Relaxed structures: Mg4Pb4S7Se

One point defect at a time was put into Mg4Pb4S7Se: Mg vacancy (next to 5 S and 1 Se); S vacancy (site 4 of 4); Pb vacancy (site 2 of 2). The perfect cell has 32 atoms. Its lattice was held, and the atoms relaxed.

A neutral Mg vacancy (next to 5 S and 1 Se) in Mg4Pb4S7Se (C2/m), 32-atom cell, relaxed in r2SCAN:
31
Lattice="0 7.8979 0 -0.6031 -3.949 6.8161 13.3272 -1.9745 0.0319" pbc="T T T"
Pb 4.757 5.905 0.45
Pb 4.773 1.991 0.455
S 10.292 -1.957 0.928
S 10.352 1.963 0.895
Mg 1.328 0.001 1.167
S 6.513 -0.001 1.728
S 6.464 3.956 1.727
Mg 11.723 0.047 2.06
Mg 11.725 3.9 2.057
S 2.778 -1.874 2.601
S 2.771 1.865 2.618
Pb 8.332 -1.972 3.046
Pb 8.292 1.974 3.044
Se 13.012 -1.976 3.447
Se 13.017 1.977 3.463
Pb 4.296 -0.008 3.796
Pb 4.402 3.949 3.795
S 10.005 -3.941 4.327
S 9.98 -0.001 4.31
Mg 1.049 -2.004 4.771
Mg 1.05 2 4.77
S 6.188 -1.961 5.136
S 6.224 1.961 5.122
Mg 11.401 1.984 5.618
Mg 11.452 -1.986 5.737
S 2.511 -0.004 5.82
S 2.381 3.95 5.954
Pb 7.885 -3.95 6.403
Pb 7.931 0.005 6.405
S 12.684 -4.044 6.795
S 12.667 0.098 6.784

A neutral Mg vacancy (next to 5 S and 1 Se) in Mg4Pb4S7Se (C2/m), 32-atom cell, relaxed in PBEsol:
31
Lattice="0 7.8484 0 -0.5991 -3.9242 6.7716 13.1711 -1.9621 0.0257" pbc="T T T"
Pb 4.696 5.866 0.45
Pb 4.708 1.979 0.454
S 10.174 -1.95 0.914
S 10.204 1.954 0.885
Mg 1.323 0 1.171
S 6.443 -0.001 1.713
S 6.413 3.927 1.713
Mg 11.565 0.042 2.049
Mg 11.563 3.883 2.044
S 2.723 -1.872 2.577
S 2.722 1.867 2.593
Pb 8.21 -1.961 3.022
Pb 8.179 1.96 3.022
Se 12.859 -1.963 3.42
Se -0.288 3.928 3.392
Pb 4.263 -0.007 3.768
Pb 4.354 3.925 3.766
S 9.898 -3.917 4.286
S 9.883 -0.007 4.274
Mg 1.048 -1.982 4.74
Mg 1.049 1.98 4.739
S 6.117 -1.953 5.099
S 6.134 1.954 5.085
Mg 11.261 1.97 5.572
Mg 11.298 -1.969 5.683
S 2.476 -0.005 5.798
S 2.376 3.925 5.916
Pb 7.793 -3.927 6.356
Pb 7.835 0.007 6.354
S 12.536 -4.013 6.748
S 12.524 0.092 6.739

A neutral S vacancy (site 4 of 4) in Mg4Pb4S7Se (C2/m), 32-atom cell, relaxed in r2SCAN:
31
Lattice="0 7.8979 0 -0.6031 -3.949 6.8161 13.3272 -1.9745 0.0319" pbc="T T T"
S 0.132 5.948 0.029
Pb 4.811 1.971 0.434
Pb 4.802 5.935 0.437
S 10.333 -2.023 0.867
S 10.411 2.016 0.876
Mg 1.444 0.033 1.249
Mg 1.461 3.925 1.251
S 6.269 -0.005 1.704
S 6.542 3.965 1.749
Mg 11.74 3.944 1.908
Mg 11.541 0.001 2.107
S 2.594 1.965 2.51
S 2.709 5.921 2.538
Pb 8.259 -2.12 3.112
Pb 8.273 2.145 3.123
Se 12.876 -2.036 3.436
Se 12.939 2.017 3.46
Pb 4.488 0.002 3.817
Pb 4.473 3.957 3.821
S 10.079 0.013 4.398
Mg 1.075 -1.964 4.75
Mg 1.17 1.958 4.696
S 6.175 -1.998 5.098
S 6.29 1.986 5.123
Mg 11.451 -1.783 5.745
Mg 11.432 1.79 5.742
S 2.226 -0.022 5.924
S 2.378 3.963 5.938
Pb 7.967 -3.946 6.236
Pb 7.967 -0.005 6.406
S 12.59 -3.986 6.786

A neutral S vacancy (site 4 of 4) in Mg4Pb4S7Se (C2/m), 32-atom cell, relaxed in PBEsol:
31
Lattice="0 7.8484 0 -0.5991 -3.9242 6.7716 13.1711 -1.9621 0.0257" pbc="T T T"
S 0.118 5.904 0.021
Pb 4.77 1.945 0.441
Pb 4.762 5.905 0.442
S 10.192 -1.995 0.865
S 10.236 1.992 0.868
Mg 1.424 0.028 1.24
Mg 1.438 3.901 1.229
S 6.319 -0.007 1.701
S 6.455 3.932 1.732
Mg 11.564 3.919 1.91
Mg 11.402 0.003 2.091
S 2.582 1.96 2.498
S 2.663 5.885 2.518
Pb 8.176 -2.086 3.081
Pb 8.182 2.1 3.087
Se 12.737 -2.014 3.413
Se 12.775 2.005 3.43
Pb 4.45 0 3.774
Pb 4.411 3.929 3.791
S 9.928 0.005 4.345
Mg 1.091 -1.95 4.711
Mg 1.155 1.943 4.672
S 6.108 -1.98 5.068
S 6.177 1.976 5.082
Mg 11.277 -1.796 5.689
Mg 11.264 1.803 5.683
S 2.271 -0.018 5.89
S 2.354 3.935 5.897
Pb 7.876 -3.923 6.216
Pb 7.818 -0.002 6.358
S 12.451 -3.944 6.743

A neutral Pb vacancy (site 2 of 2) in Mg4Pb4S7Se (C2/m), 32-atom cell, relaxed in r2SCAN:
31
Lattice="0 7.8979 0 -0.6031 -3.949 6.8161 13.3272 -1.9745 0.0319" pbc="T T T"
S 0.001 5.917 0.002
Pb 4.681 1.958 0.454
Pb 4.691 5.94 0.456
S 10.339 -1.999 0.897
S 10.348 1.999 0.906
Mg 1.451 -0.007 1.233
Mg 1.426 3.957 1.271
S 6.444 -0.002 1.717
S 6.705 3.945 1.666
Mg 11.629 -0.014 2.085
Mg 11.618 3.963 2.098
S 2.688 1.92 2.482
S 2.699 5.979 2.492
Pb 8.21 -1.987 3.033
Pb 8.229 1.985 3.035
Se -0.301 3.948 3.41
Se 12.991 -1.972 3.453
Pb 4.349 0.006 3.781
S 9.988 -3.959 4.319
S 10.051 0.001 4.369
Mg 1.156 -2.023 4.708
Mg 1.15 2.021 4.715
S 6.363 -1.924 5.163
S 6.364 1.93 5.162
Mg 11.352 -1.967 5.647
Mg 11.33 1.968 5.652
S 2.329 -0.003 5.935
S 2.399 3.95 5.996
Pb 7.869 -3.946 6.393
Pb 7.882 0.003 6.386
S 12.689 -3.943 6.835

A neutral Pb vacancy (site 2 of 2) in Mg4Pb4S7Se (C2/m), 32-atom cell, relaxed in PBEsol:
31
Lattice="0 7.8484 0 -0.5991 -3.9242 6.7716 13.1711 -1.9621 0.0257" pbc="T T T"
Pb 4.66 1.949 0.449
Pb 4.664 5.898 0.451
S 10.192 -1.974 0.889
S 10.195 1.976 0.898
Mg 1.444 0 1.22
Mg 1.425 3.928 1.264
S 6.408 -0.002 1.707
S 6.571 3.919 1.668
Mg 11.477 -0.012 2.074
Mg 11.476 3.938 2.076
S 2.663 1.915 2.468
S 2.665 5.94 2.473
Pb 8.114 -1.98 3.016
Pb 8.124 1.974 3.019
Se 12.846 -1.958 3.431
Se 12.865 1.962 3.412
Pb 4.328 0.002 3.756
S 9.888 -3.933 4.288
S 9.913 -0.001 4.312
Mg 1.159 -2.011 4.676
Mg 1.159 2.011 4.677
S 6.239 -1.922 5.117
S 6.238 1.925 5.119
Mg 11.21 -1.957 5.607
Mg 11.194 1.954 5.611
S 2.336 0 5.897
S 2.381 3.924 5.95
Pb 7.779 -3.922 6.338
Pb 7.758 0.001 6.346
S 12.546 -3.915 6.787
S 12.565 -0.009 6.795
